Crystal record: Pb6HgSTe6 (R3m)

Pb6HgSTe6 was derived from Pb6CdSTe6 (R3m; itself made from PbTe by substitution) by replacing Cd by Hg.

Method
We optimised the atoms and lattice with plane-wave HSE06 in our DFT code, keeping the symmetry. For comparison we relaxed it with r2SCAN (our DFT code) and the hybrid HISS+SOC (our DFT code).

Computing times, on virtual CPUs of a shared AMD EPYC server
Method | k-points | One run
HSE06 (our DFT code) | 4×4×4 | 81 s on 8 CPUs
r2SCAN (our DFT code) | 7×7×7 | 3.7 min on 2 CPUs
r2SCAN-L (VASP) | 7×7×7 | not given
LAK (VASP) | 7×7×7 | not given
HISS+SOC (our DFT code) | 4×4×4 | 7.2 min on 16 CPUs
One run is the wall time to compute the 14-atom cell from scratch, at fixed geometry with those k-points, plus any analysis of its bands, orbitals and charges, which differs between methods. Semilocal runs correct the energies, forces and stresses of HSE06 (our DFT code) and HISS+SOC (our DFT code) for a coarse k-mesh, and a single run's time leaves them out.

A machine-learned potential finds that this structure, once disturbed, distorts and gains at least 13 meV per atom. The formation energy's elemental references include the S8 molecule. HISS is a doubly range-separated hybrid on PBE, with exact exchange only at middle range. The HSE06 k-mesh is coarse, which can put its gap about 0.05 eV off. A review of the runs doubts the band gap, volume per atom and harmonic-mean electron mass from HISS+SOC (our DFT code), as this method may have relaxed the cell to another structure than the given one.

Structure
The crystal is trigonal, R3m (No. 160, hexagonal axes), with a = 4.513 Å, c = 77.034 Å. Its sites are S 3a (0, 0, 0.2849); Hg 3a (0, 0, 0.5011); Te 3a (0, 0, 0.9970), 3a (0, 0, 0.7135), 3a (0, 0, 0.4300), 3a (0, 0, 0.1465), 3a (0, 0, 0.8561), 3a (0, 0, 0.5727); Pb 3a (0, 0, 0.3551), 3a (0, 0, 0.0717), 3a (0, 0, 0.7881), 3a (0, 0, 0.2143), 3a (0, 0, 0.9309), 3a (0, 0, 0.6383).

Properties
Method | Band gap (eV) | Formation energy (eV/atom) | Volume per atom (Å³) | Harmonic-mean electron mass (m_e)
HSE06 | 0.67 | −0.403 | 32.36 | n/a
r2SCAN | 0.43 | −0.447 | 32.61 | 0.335
HISS+SOC | 0.63 | n/a | 33.17 | 0.310

In HSE06 the gap is indirect. The tight-binding model GFN1-xTB disagrees on the volume per atom, giving 28.54 Å³. Local-orbital PBEsol in the program CP2K disagrees on the band gap, giving 0.17 eV.

Stability
At 0 K, HSE06 finds it unstable, with imaginary vibration at the zone centre (down to 30i cm⁻¹), though PBEsol in our DFT code finds no imaginary vibration at the zone centre.